Relaxed structures: Tl3CO3F

In Tl3CO3F, one Tl atom in 12 was replaced by In or Hg. All runs used one cell of 32 atoms, in which the atoms and the lattice relaxed.

Tl3CO3F (P63/m), relaxed in PBEsol:
{"group": "P6_3/m", "cell": {"a": 7.469, "c": 5.962}, "sites": [["C", "2d", "1/3", "2/3", 0.75], ["F", "2b", 0, 0, 0], ["O", "6h", 0.1709, 0.6867, 0.75], ["Tl", "6h", 0.0848, 0.7479, 0.25]]}

In substituting for Tl in Tl3CO3F (P63/m), 1 in 12, relaxed in PBEsol:
32
Lattice="-3.7023 0 6.4584 3.7595 0 6.4861 0 11.9685 0" pbc="T T T"
Tl 0.58 10.472 2.098
Tl 0.648 4.488 2.379
O 0.554 1.639 3.064
O 0.554 7.338 3.064
C 0.029 1.474 4.238
C 0.029 7.503 4.238
O -1.226 1.191 4.35
O -1.226 7.785 4.35
Tl -2.14 10.472 4.696
In -2.287 4.488 5.151
O 0.767 1.589 5.297
O 0.767 7.387 5.297
Tl 1.566 10.472 5.871
Tl 1.251 4.488 6.012
F -3.623 3.034 6.348
F -3.623 5.943 6.348
F 3.68 0.033 6.503
F 3.68 8.943 6.503
Tl -1.485 1.449 6.941
Tl -1.485 7.527 6.941
O -0.77 10.472 7.477
O -0.628 4.488 7.911
Tl 2.19 1.549 8.087
Tl 2.19 7.428 8.087
O 1.27 10.472 8.414
C -0.021 10.472 8.538
O 1.462 4.488 8.704
C 0.192 4.488 8.905
O -0.559 10.472 9.71
O -0.282 4.488 10.125
Tl -0.568 1.51 10.734
Tl -0.568 7.466 10.734

In substituting for Tl in Tl3CO3F (P63/m), 1 in 12, relaxed in r2SCAN:
32
Lattice="-3.72 0 6.4945 3.7996 0 6.5351 0 12.0573 0" pbc="T T T"
Tl 0.584 10.55 2.11
Tl 0.652 4.522 2.399
O 0.558 1.645 3.084
O 0.558 7.398 3.084
C 0.043 1.471 4.257
C 0.043 7.572 4.257
O -1.207 1.186 4.376
O -1.207 7.857 4.376
Tl -2.164 10.55 4.731
In -2.324 4.522 5.195
O 0.787 1.578 5.309
O 0.787 7.465 5.309
Tl 1.579 10.55 5.917
Tl 1.265 4.522 6.067
F 3.724 0.038 6.556
F 3.724 9.005 6.556
Tl -1.486 1.465 6.972
Tl -1.486 7.578 6.972
O -0.763 10.55 7.541
O -0.606 4.522 8.005
Tl 2.227 1.554 8.145
Tl 2.227 7.489 8.145
O 1.273 10.55 8.468
C -0.013 10.55 8.596
O 1.485 4.522 8.772
C 0.222 4.522 8.985
O -0.546 10.55 9.766
O -0.238 4.522 10.209
Tl -0.557 1.516 10.796
Tl -0.557 7.527 10.796
F 0.147 3.066 12.896
F 0.147 5.977 12.896

Hg substituting for Tl in Tl3CO3F (P63/m), 1 in 12, spin-polarized, relaxed in PBEsol:
32
Lattice="-3.7456 0 6.482 3.7195 0 6.462 0 11.8984 0" pbc="T T T"
Tl 0.435 4.462 2.062
Tl 0.752 10.411 2.214
O 0.562 1.39 3.144
O 0.562 7.534 3.144
C 0.053 1.544 4.32
Hg -1.667 4.462 4.271
C 0.053 7.38 4.32
O -1.237 1.654 4.455
O -1.237 7.27 4.455
Tl -2.141 10.411 4.877
O 0.811 1.597 5.366
O 0.811 7.327 5.366
Tl 1.358 4.462 5.943
Tl 1.609 10.411 5.867
F -3.695 0.002 6.427
F -3.695 8.922 6.427
F 3.573 2.945 6.65
F 3.573 5.979 6.65
Tl -1.56 1.57 7.017
Tl -1.56 7.354 7.017
O -1.059 4.462 7.641
O -0.673 10.411 7.552
Tl 2.121 1.354 8.13
Tl 2.121 7.57 8.13
O 0.967 4.462 8.542
O 1.372 10.411 8.47
C 0.081 10.411 8.601
C -0.319 4.462 8.714
O -0.448 10.411 9.782
O -0.831 4.462 9.884
Tl -0.555 1.663 10.832
Tl -0.555 7.261 10.832
